Relaxed structures: KSrI3

Hydrostatic pressure was applied to KSrI3. The atoms and the lattice relaxed at each pressure.

KSrI3 (Cmcm), relaxed in r2SCAN:
{"group": "Cmcm", "cell": {"a": 4.744, "b": 15.517, "c": 12.021}, "sites": [["I", "4c", 0, 0.0825, 0.25], ["I", "8f", 0, 0.3606, 0.0631], ["K", "4c", 0, 0.25, 0.75], ["Sr", "4a", 0, 0, 0]]}

KSrI3 (Cmcm), relaxed in PBEsol:
{"group": "Cmcm", "cell": {"a": 4.67, "b": 15.239, "c": 11.856}, "sites": [["I", "4c", 0, 0.0822, 0.25], ["I", "8f", 0, 0.3592, 0.0617], ["K", "4c", 0, 0.2497, 0.75], ["Sr", "4a", 0, 0, 0]]}

KSrI3 (Cmcm), at 2 GPa, relaxed in r2SCAN:
{"group": "Cmcm", "cell": {"a": 4.607, "b": 14.77, "c": 11.727}, "sites": [["I", "4c", 0, 0.0826, 0.25], ["I", "8f", 0, 0.3551, 0.0639], ["K", "4c", 0, 0.2473, 0.75], ["Sr", "4a", 0, 0, 0]]}

KSrI3 (Cmcm), at 2 GPa, relaxed in PBEsol:
{"group": "Cmcm", "cell": {"a": 4.542, "b": 14.463, "c": 11.589}, "sites": [["I", "4c", 0, 0.0822, 0.25], ["I", "8f", 0, 0.3534, 0.0626], ["K", "4c", 0, 0.2466, 0.75], ["Sr", "4a", 0, 0, 0]]}

KSrI3 (Cmcm), at 4 GPa, relaxed in r2SCAN:
{"group": "Cmcm", "cell": {"a": 4.521, "b": 14.284, "c": 11.535}, "sites": [["I", "4c", 0, 0.0822, 0.25], ["I", "8f", 0, 0.3523, 0.0647], ["K", "4c", 0, 0.2461, 0.75], ["Sr", "4a", 0, 0, 0]]}

KSrI3 (Cmcm), at 4 GPa, relaxed in PBEsol:
{"group": "Cmcm", "cell": {"a": 4.469, "b": 13.928, "c": 11.427}, "sites": [["I", "4c", 0, 0.0813, 0.25], ["I", "8f", 0, 0.3505, 0.0641], ["K", "4c", 0, 0.2454, 0.75], ["Sr", "4a", 0, 0, 0]]}

KSrI3 (Cmcm), at 8 GPa, relaxed in r2SCAN:
{"group": "Cmcm", "cell": {"a": 5.494, "b": 9.506, "c": 12.363}, "sites": [["I", "4c", 0, 0.0003, 0.25], ["I", "8f", 0, 0.3333, 0.5814], ["K", "4c", 0, 0.3338, 0.25], ["Sr", "4a", 0, 0, 0]]}

KSrI3 (Cmcm), at 8 GPa, relaxed in PBEsol:
{"group": "Cmcm", "cell": {"a": 5.406, "b": 9.362, "c": 12.169}, "sites": [["I", "4c", 0, 0, 0.25], ["I", "8f", 0, 0.3333, 0.5824], ["K", "4c", 0, 0.3333, 0.25], ["Sr", "4a", 0, 0, 0]]}
